Computed properties of In2GaBSb2As2 (Pmm2)

This crystal was derived from In2GaBSb4 (Pmm2; itself made from InGaSb2 by substitution) by replacing 50% of the Sb by P in an ordered pattern, then replacing P by As.

Method
r2SCAN: meta-GGA DFT (our DFT code), gave the structure
PBEsol: plane-wave DFT (our DFT code), relaxed for itself
PET-OMAD-S: machine-learned potential, relaxed for itself

Computing times, on virtual CPUs of a shared Intel Xeon server
Method | k-points | One run
r2SCAN (our DFT code) | 10×5×6 | 5.5 min on 1 CPU
PBEsol (our DFT code) | 10×5×6 | 2.7 min on 1 CPU
LAK (VASP) | 10×5×6 | not given
HSE06 (our DFT code) | 10×5×6 | 1.9 min on 8 CPUs
HISS (our DFT code) | 10×5×6 | 2.1 min on 8 CPUs
PET-OMAD-S | n/a | under 1 s on 1 CPU
One run is the wall time to compute the 8-atom cell from scratch, at fixed geometry with those k-points, plus any analysis of its bands, orbitals and charges, which differs between methods.

The hardness isn't simulated, but is estimated as 0.151 times the shear modulus, by Teter's empirical rule. In tests on known covalent crystals, that was typically within 20% of the measured hardness, and at times 50% off. It leaves out the hardening of real samples by alloying, dopants and other defects.

Properties
Property | r2SCAN | PBEsol | PET-OMAD-S
Formation energy (eV/atom) | −0.015 | 0.103 | 0.086
Volume per atom (Å³) | 25.86 | 25.42 | 25.34
Bulk modulus (GPa) | n/a | 59 | 57
Vickers hardness estimate (GPa) | n/a | 4.3 | 4.0
Shear modulus (GPa) | n/a | 28 | 26
Debye temperature from elasticity (K) | n/a | 250 | 242

It has no band gap in r2SCAN. It has none in HSE06 or HISS either.

Stability
At 0 K, r2SCAN finds no imaginary vibration at the zone centre.

Structure
The crystal is orthorhombic, Pmm2 (No. 25), with a = 4.112 Å, b = 8.339 Å, c = 6.034 Å. Its sites are B 1b (0, 1/2, 0.999); Ga 1a (0, 0, 0.977); In 2h (1/2, 0.268, 0.520); As 1c (1/2, 0, 0.747), 1d (1/2, 1/2, 0.815); Sb 2g (0, 0.272, 0.211). In has 2 As at 2.62 to 2.63 and 2 Sb at 2.78 Å; Ga has 2 As at 2.48 and 2 Sb at 2.68 Å; B has 2 As at 2.34 and 2 Sb at 2.29 Å.